Relaxed structures: LiBi

In LiBi, one Bi atom in 16 was replaced by Ge, Ag or Pb. All runs used one cell of 32 atoms, in which the atoms and the lattice relaxed.

Ag substituting for Bi in LiBi (P4/mmm), 1 in 16, relaxed in r2SCAN (VASP) (doubtful: the k-mesh, or the interpolation on it, may be too coarse):
{"group": "I4/mmm", "cell": {"a": 9.319, "c": 17.151}, "sites": [["Ag", "2a", 0, 0, 0], ["Bi", "2b", 0, 0, 0.5], ["Bi", "4c", 0, 0.5, 0], ["Bi", "4d", 0, 0.5, 0.25], ["Bi", "4e", 0, 0, 0.245], ["Bi", "8f", 0.25, 0.25, 0.25], ["Bi", "8h", 0.2394, 0.2394, 0], ["Li", "16n", 0, 0.2448, 0.3765], ["Li", "16n", 0, 0.2504, 0.1241]]}

Ag substituting for Bi in LiBi (P4/mmm), 1 in 16, relaxed in PBEsol (VASP) (doubtful: the k-mesh, or the interpolation on it, may be too coarse):
{"group": "I4/mmm", "cell": {"a": 9.265, "c": 16.833}, "sites": [["Ag", "2a", 0, 0, 0], ["Bi", "2b", 0, 0, 0.5], ["Bi", "4c", 0, 0.5, 0], ["Bi", "4d", 0, 0.5, 0.25], ["Bi", "4e", 0, 0, 0.2483], ["Bi", "8f", 0.25, 0.25, 0.25], ["Bi", "8h", 0.239, 0.239, 0], ["Li", "16n", 0, 0.2456, 0.1248], ["Li", "16n", 0, 0.2484, 0.3772]]}

Pb substituting for Bi in LiBi (P4/mmm), 1 in 16, relaxed in r2SCAN (VASP) (doubtful: the k-mesh, or the interpolation on it, may be too coarse):
{"group": "I4/mmm", "cell": {"a": 9.491, "c": 16.746}, "sites": [["Bi", "2b", 0, 0, 0.5], ["Bi", "4c", 0, 0.5, 0], ["Bi", "4d", 0, 0.5, 0.25], ["Bi", "4e", 0, 0, 0.2421], ["Bi", "8f", 0.25, 0.25, 0.25], ["Bi", "8h", 0.248, 0.248, 0], ["Li", "16n", 0, 0.2467, 0.3751], ["Li", "16n", 0, 0.2571, 0.126], ["Pb", "2a", 0, 0, 0]]}

Pb substituting for Bi in LiBi (P4/mmm), 1 in 16, relaxed in PBEsol (VASP) (doubtful: the k-mesh, or the interpolation on it, may be too coarse):
{"group": "I4/mmm", "cell": {"a": 9.444, "c": 16.417}, "sites": [["Bi", "2b", 0, 0, 0.5], ["Bi", "4c", 0, 0.5, 0], ["Bi", "4d", 0, 0.5, 0.25], ["Bi", "4e", 0, 0, 0.2433], ["Bi", "8f", 0.25, 0.25, 0.25], ["Bi", "8h", 0.2485, 0.2485, 0], ["Li", "16n", 0, 0.2471, 0.3744], ["Li", "16n", 0, 0.2555, 0.1255], ["Pb", "2a", 0, 0, 0]]}
